Relaxed structures: Sr2CaBr6

A uniaxial stress strained Sr2CaBr6 along [001]. Positive strain is tensile. Indices refer to the conventional cell of the ordered crystal (C2/m). The atoms and the rest of the lattice relaxed, so that the only stress is the imposed one.

Sr2CaBr6 (C2/m), relaxed in PBEsol+D3(BJ) (GPAW):
{"group": "C2/m", "cell": {"a": 16.961, "b": 4.412, "c": 7.608, "beta": 92.55}, "sites": [["Br", "4i", 0.0099, 0.5, 0.7558], ["Br", "4i", 0.1557, 0, 0.467], ["Br", "4i", 0.1675, 0, 0.9963], ["Ca", "2a", 0, 0, 0], ["Sr", "4i", 0.1891, 0.5, 0.722]]}

Sr2CaBr6 (C2/m), -1.5% uniaxial strain along [001], relaxed in HSE06+D3 (VASP):
{"group": "C2/m", "cell": {"a": 17.54, "b": 4.557, "c": 7.736, "beta": 91.87}, "sites": [["Br", "4i", 0.0135, 0.5, 0.7621], ["Br", "4i", 0.1605, 0, 0.4758], ["Br", "4i", 0.1667, 0, 0.9961], ["Ca", "2a", 0, 0, 0], ["Sr", "4i", 0.1894, 0.5, 0.7252]]}

Sr2CaBr6 (C2/m), -1.5% uniaxial strain along [001], relaxed in rev-vdW-DF2 (Quantum ESPRESSO):
{"group": "C2/m", "cell": {"a": 17.427, "b": 4.518, "c": 7.697, "beta": 91.84}, "sites": [["Br", "4i", 0.0117, 0.5, 0.7581], ["Br", "4i", 0.1581, 0, 0.4722], ["Br", "4i", 0.1666, 0, 0.9971], ["Ca", "2a", 0, 0, 0], ["Sr", "4i", 0.1892, 0.5, 0.7243]]}

Sr2CaBr6 (C2/m), -1.5% uniaxial strain along [001], relaxed in r2SCAN+D3(BJ) (VASP):
{"group": "C2/m", "cell": {"a": 17.396, "b": 4.532, "c": 7.685, "beta": 92.26}, "sites": [["Br", "4i", 0.0118, 0.5, 0.7589], ["Br", "4i", 0.1585, 0, 0.4726], ["Br", "4i", 0.1667, 0, 0.9965], ["Ca", "2a", 0, 0, 0], ["Sr", "4i", 0.1892, 0.5, 0.7243]]}

Sr2CaBr6 (C2/m), -0.75% uniaxial strain along [001], relaxed in HSE06+D3 (VASP):
{"group": "C2/m", "cell": {"a": 17.519, "b": 4.548, "c": 7.794, "beta": 91.69}, "sites": [["Br", "4i", 0.0135, 0.5, 0.7631], ["Br", "4i", 0.1604, 0, 0.4768], ["Br", "4i", 0.1667, 0, 0.9959], ["Ca", "2a", 0, 0, 0], ["Sr", "4i", 0.1897, 0.5, 0.7254]]}

Sr2CaBr6 (C2/m), -0.75% uniaxial strain along [001], relaxed in rev-vdW-DF2 (Quantum ESPRESSO):
{"group": "C2/m", "cell": {"a": 17.411, "b": 4.506, "c": 7.756, "beta": 91.67}, "sites": [["Br", "4i", 0.0118, 0.5, 0.7591], ["Br", "4i", 0.1581, 0, 0.4731], ["Br", "4i", 0.1666, 0, 0.9972], ["Ca", "2a", 0, 0, 0], ["Sr", "4i", 0.1895, 0.5, 0.7246]]}

Sr2CaBr6 (C2/m), -0.75% uniaxial strain along [001], relaxed in r2SCAN+D3(BJ) (VASP):
{"group": "C2/m", "cell": {"a": 17.383, "b": 4.519, "c": 7.743, "beta": 92.07}, "sites": [["Br", "4i", 0.0119, 0.5, 0.7599], ["Br", "4i", 0.1584, 0, 0.4736], ["Br", "4i", 0.1667, 0, 0.9968], ["Ca", "2a", 0, 0, 0], ["Sr", "4i", 0.1895, 0.5, 0.7246]]}

Sr2CaBr6 (C2/m), +0.75% uniaxial strain along [001], relaxed in HSE06+D3 (VASP):
{"group": "C2/m", "cell": {"a": 17.473, "b": 4.53, "c": 7.912, "beta": 91.33}, "sites": [["Br", "4i", 0.0135, 0.5, 0.7653], ["Br", "4i", 0.1603, 0, 0.479], ["Br", "4i", 0.1669, 0, 0.9954], ["Ca", "2a", 0, 0, 0], ["Sr", "4i", 0.1902, 0.5, 0.7257]]}

Sr2CaBr6 (C2/m), +0.75% uniaxial strain along [001], relaxed in rev-vdW-DF2 (Quantum ESPRESSO):
{"group": "C2/m", "cell": {"a": 17.374, "b": 4.484, "c": 7.873, "beta": 91.34}, "sites": [["Br", "4i", 0.0119, 0.5, 0.7611], ["Br", "4i", 0.158, 0, 0.4751], ["Br", "4i", 0.1667, 0, 0.9971], ["Ca", "2a", 0, 0, 0], ["Sr", "4i", 0.19, 0.5, 0.725]]}

Sr2CaBr6 (C2/m), +0.75% uniaxial strain along [001], relaxed in r2SCAN+D3(BJ) (VASP):
{"group": "C2/m", "cell": {"a": 17.351, "b": 4.497, "c": 7.86, "beta": 91.7}, "sites": [["Br", "4i", 0.0121, 0.5, 0.762], ["Br", "4i", 0.1584, 0, 0.4758], ["Br", "4i", 0.1668, 0, 0.9969], ["Ca", "2a", 0, 0, 0], ["Sr", "4i", 0.1901, 0.5, 0.7252]]}

Sr2CaBr6 (C2/m), +1.5% uniaxial strain along [001], relaxed in HSE06+D3 (VASP):
{"group": "C2/m", "cell": {"a": 17.449, "b": 4.523, "c": 7.971, "beta": 91.14}, "sites": [["Br", "4i", 0.0135, 0.5, 0.7664], ["Br", "4i", 0.1602, 0, 0.4802], ["Br", "4i", 0.167, 0, 0.995], ["Ca", "2a", 0, 0, 0], ["Sr", "4i", 0.1905, 0.5, 0.7259]]}

Sr2CaBr6 (C2/m), +1.5% uniaxial strain along [001], relaxed in rev-vdW-DF2 (Quantum ESPRESSO):
{"group": "C2/m", "cell": {"a": 17.353, "b": 4.475, "c": 7.932, "beta": 91.17}, "sites": [["Br", "4i", 0.0119, 0.5, 0.7622], ["Br", "4i", 0.158, 0, 0.4762], ["Br", "4i", 0.1668, 0, 0.9968], ["Ca", "2a", 0, 0, 0], ["Sr", "4i", 0.1902, 0.5, 0.7251]]}

Sr2CaBr6 (C2/m), +1.5% uniaxial strain along [001], relaxed in r2SCAN+D3(BJ) (VASP):
{"group": "C2/m", "cell": {"a": 17.332, "b": 4.488, "c": 7.918, "beta": 91.51}, "sites": [["Br", "4i", 0.0122, 0.5, 0.7631], ["Br", "4i", 0.1583, 0, 0.4769], ["Br", "4i", 0.1669, 0, 0.9968], ["Ca", "2a", 0, 0, 0], ["Sr", "4i", 0.1904, 0.5, 0.7255]]}

Sr2CaBr6 (C2/m), +1.5% uniaxial strain along [001], relaxed in PBEsol+D3(BJ) (GPAW):
{"group": "C2/m", "cell": {"a": 16.934, "b": 4.386, "c": 7.723, "beta": 92.14}, "sites": [["Br", "4i", 0.0101, 0.5, 0.7576], ["Br", "4i", 0.1557, 0, 0.4694], ["Br", "4i", 0.1676, 0, 0.997], ["Ca", "2a", 0, 0, 0], ["Sr", "4i", 0.1898, 0.5, 0.7228]]}

Sr2CaBr6 (C2/m), +1.5% uniaxial strain along [001], other dimensions held, relaxed in HSE06+D3 (VASP):
{"group": "C2/m", "cell": {"a": 17.498, "b": 4.538, "c": 7.971, "beta": 91.53}, "sites": [["Br", "4i", 0.0137, 0.5, 0.7668], ["Br", "4i", 0.1607, 0, 0.4801], ["Br", "4i", 0.167, 0, 0.9947], ["Ca", "2a", 0, 0, 0], ["Sr", "4i", 0.1903, 0.5, 0.7257]]}

Sr2CaBr6 (C2/m), +1.5% uniaxial strain along [001], other dimensions held, relaxed in rev-vdW-DF2 (Quantum ESPRESSO):
{"group": "C2/m", "cell": {"a": 17.394, "b": 4.494, "c": 7.931, "beta": 91.53}, "sites": [["Br", "4i", 0.0121, 0.5, 0.7628], ["Br", "4i", 0.1585, 0, 0.4763], ["Br", "4i", 0.1668, 0, 0.9964], ["Ca", "2a", 0, 0, 0], ["Sr", "4i", 0.1901, 0.5, 0.725]]}

Sr2CaBr6 (C2/m), +1.5% uniaxial strain along [001], other dimensions held, relaxed in r2SCAN+D3(BJ) (VASP):
{"group": "C2/m", "cell": {"a": 17.367, "b": 4.508, "c": 7.918, "beta": 91.91}, "sites": [["Br", "4i", 0.0123, 0.5, 0.7637], ["Br", "4i", 0.1588, 0, 0.4768], ["Br", "4i", 0.1669, 0, 0.9961], ["Ca", "2a", 0, 0, 0], ["Sr", "4i", 0.1902, 0.5, 0.7252]]}
